Tetragonal HfFe6Ir from first principles

HfFe6Ir was derived from VFe6Ir (P4/mmm) by replacing V by Hf.

PBEsol: plane-wave DFT (VASP), gave the structure
SevenNet-0: machine-learned potential, relaxed for itself

Computing times, on virtual CPUs of a shared Intel Xeon server
Method | k-points | One run
PBEsol (VASP) | 9×9×7 | not given
OFR2 (VASP) | 9×9×7 | not given
r2SCAN (VASP) | 9×9×7 | not given
SevenNet-0 | n/a | under 1 s on 1 CPU
PBEsol+DMFT (w2dynamics) | 12×12×8 | 7.3 min on 16 CPUs
One run is the wall time to compute the 8-atom cell from scratch, at fixed geometry with those k-points, plus any analysis of its bands, orbitals and charges, which differs between methods. DMFT's k-points and times are for primitive cells, which can have fewer atoms, and one run covers its bands and all the iterations of its loop.

The anisotropy is the energy with the spins across an axis, as a mean over such directions, less that with them along it. Here that axis is the crystal's main axis of symmetry. It is the spin-orbit part alone, with no dipolar or shape energy, for a perfectly ordered crystal at 0 K, from the magnetic force theorem on a finer k-mesh than the one listed (in the first method, 16×16×11). In tests on 17 metals, PBEsol gave the measured sign for 16, but came within a factor of two for only 10. Bulk HfFe6Ir was computed with parallel spins. At its relaxed geometry under PBEsol, the lower of two antiparallel starts ends about 105 meV per magnetic atom higher, and no other order was tried.

data_HfFe6Ir
_symmetry_space_group_name_H-M 'P4/mmm'
_symmetry_Int_Tables_number 123
_cell_length_a 4.125
_cell_length_b 4.125
_cell_length_c 5.883
_cell_angle_alpha 90
_cell_angle_beta 90
_cell_angle_gamma 90
loop_
_atom_site_label
_atom_site_fract_x
_atom_site_fract_y
_atom_site_fract_z
Hf1 0 0 0
Fe1 0 0 0.5
Fe2 0.5 0.5 0
Fe3 0 0.5 0.2585
Ir1 0.5 0.5 0.5

At 0 K, SevenNet-0 finds it unstable, with imaginary vibration in a supercell of 64 atoms (down to 59i cm⁻¹).

Property | Method and value
Formation energy (eV/atom) | PBEsol gives −0.054, SevenNet-0 gives −0.106
Spin moment per atom (μB) | PBEsol gives 1.71
Volume per atom (Å³) | PBEsol gives 12.51, SevenNet-0 gives 13.00
Magnetocrystalline anisotropy (positive for an easy axis), in meV/atom | PBEsol gives −0.118

It has no band gap in PBEsol, and the states at the Fermi level are mainly Fe d. In GPAW, PBEsol gives a magnetocrystalline anisotropy (positive for an easy axis) of −0.161 meV/atom. WC in the program GPAW disagrees on the magnetocrystalline anisotropy (positive for an easy axis), giving −0.038 meV/atom. Dynamical mean-field theory (PBEsol+DMFT in w2dynamics; U = 6.6 eV and J = 0.82 eV on Fe d) describes the paramagnet at 600 K. Such results depend on U and J. The paramagnet is a bad metal, in which d electrons of Fe scatter too strongly to form quasiparticles, so it has no mass enhancement. It has unscreened d moments of up to 2.1 μB.